Relaxed structures: CoSi2

In CoSi2, one Si atom in 16 was replaced by Al, Zn or Ga. All runs used one cell of 24 atoms, in which the atoms and the lattice relaxed.

Al substituting for Si in CoSi2 (Fm-3m), 1 in 16, relaxed in PBEsol (GPAW):
{"group": "F-43m", "cell": {"a": 10.688}, "sites": [["Al", "4d", 0.25, 0.25, 0.75], ["Co", "16e", 0.1223, 0.1223, 0.6223], ["Co", "16e", 0.125, 0.125, 0.125], ["Si", "4a", 0, 0, 0], ["Si", "4b", 0, 0, 0.5], ["Si", "4c", 0.25, 0.25, 0.25], ["Si", "24f", 0, 0, 0.2494], ["Si", "24g", 0.0002, 0.25, 0.75]]}

Zn substituting for Si in CoSi2 (Fm-3m), 1 in 16, relaxed in PBEsol (GPAW):
{"group": "F-43m", "cell": {"a": 10.688}, "sites": [["Co", "16e", 0.1216, 0.1216, 0.6216], ["Co", "16e", 0.1248, 0.1248, 0.1248], ["Si", "4a", 0, 0, 0], ["Si", "4b", 0, 0, 0.5], ["Si", "4c", 0.25, 0.25, 0.25], ["Si", "24f", 0, 0, 0.2492], ["Si", "24g", 0.0002, 0.25, 0.75], ["Zn", "4d", 0.25, 0.25, 0.75]]}

Ga substituting for Si in CoSi2 (Fm-3m), 1 in 16, relaxed in PBEsol (GPAW):
{"group": "F-43m", "cell": {"a": 10.693}, "sites": [["Co", "16e", 0.1221, 0.1221, 0.6221], ["Co", "16e", 0.1248, 0.1248, 0.1248], ["Ga", "4d", 0.25, 0.25, 0.75], ["Si", "4a", 0, 0, 0], ["Si", "4b", 0, 0, 0.5], ["Si", "4c", 0.25, 0.25, 0.25], ["Si", "24f", 0, 0, 0.2496], ["Si", "24g", 0.001, 0.25, 0.25]]}
